Crystal record: MgSc2Zn (P4mm)

The starting structure is a calculated one from the Alexandria database (agm003182911).

Method
The geometry is from r2SCAN (500 eV cutoff) under symmetry constraints. Values from the hybrid HSE06 follow a separate relaxation.

Computing times, on virtual CPUs of a shared AMD EPYC server
Method | k-points | One run
r2SCAN | 12×12×5 | 37 s on 1 CPU
r2SCAN+SOC | 12×12×5 | 74 s on 1 CPU
HSE06 | 10×10×4 | 73 s on 2 CPUs
HSEsol+SOC | 10×10×4 | 2.7 min on 8 CPUs
One run is the wall time to compute the 4-atom cell from scratch, at fixed geometry with those k-points, plus any analysis of its bands, orbitals and charges, which differs between methods.

The plasma energy is the unscreened one, from the bands' slopes on the Fermi surface, which was sampled on a fine grid of its own, and not on the k-mesh. It is not the plasmon's energy, which is shifted by transitions between bands. Among metals that have been measured, Drude fits to optical data mostly come within 10% of such values for simple and noble metals. They are up to about 40% lower for transition metals and their compounds, and lower still for strongly correlated ones. The mean over directions is a root mean square, and can be far from the value in any one direction: here the values in the basal plane and along c differ by a factor of up to 1.7. The resistivity is only the part that phonons cause in a perfect, ordered crystal, by the Boltzmann equation with harmonic phonons and no thermal expansion. In tests, half of 74 compounds measured 1.1 to 2 times r2SCAN's value, or 1.2 to 2.1 times PBEsol's, in part from their defects. A quarter measured more, carbides often several times as much, and a few about a third less than was computed. The mean over directions is the inverse of the mean conductivity, and is near a polycrystal's value. HSE06 tends to make a metal's bands too wide and its moments too large, so a GGA is often nearer to measurement.

Properties
Formation energy (eV/atom): r2SCAN gives −0.147, HSE06 gives −0.138
Volume per atom (Å³): r2SCAN gives 21.06, HSE06 gives 21.41
Resistivity from phonons at 300 K (mean over directions), in μΩ cm: r2SCAN gives 43.2
Drude plasma energy (mean over directions), in eV: r2SCAN gives 3.86

It has no band gap in r2SCAN, and the states at the Fermi level are mainly Sc d. It has none in HSE06 or HSEsol+SOC either.

Stability
At 0 K, r2SCAN finds no imaginary vibration in a supercell of 128 atoms.

Structure
data_MgSc2Zn
_symmetry_space_group_name_H-M 'P4mm'
_symmetry_Int_Tables_number 99
_cell_length_a 3.161
_cell_length_b 3.161
_cell_length_c 8.434
_cell_angle_alpha 90
_cell_angle_beta 90
_cell_angle_gamma 90
loop_
_atom_site_label
_atom_site_fract_x
_atom_site_fract_y
_atom_site_fract_z
Mg1 0 0 0.5713
Sc1 0 0 0.996
Sc2 0.5 0.5 0.2865
Zn1 0.5 0.5 0.7793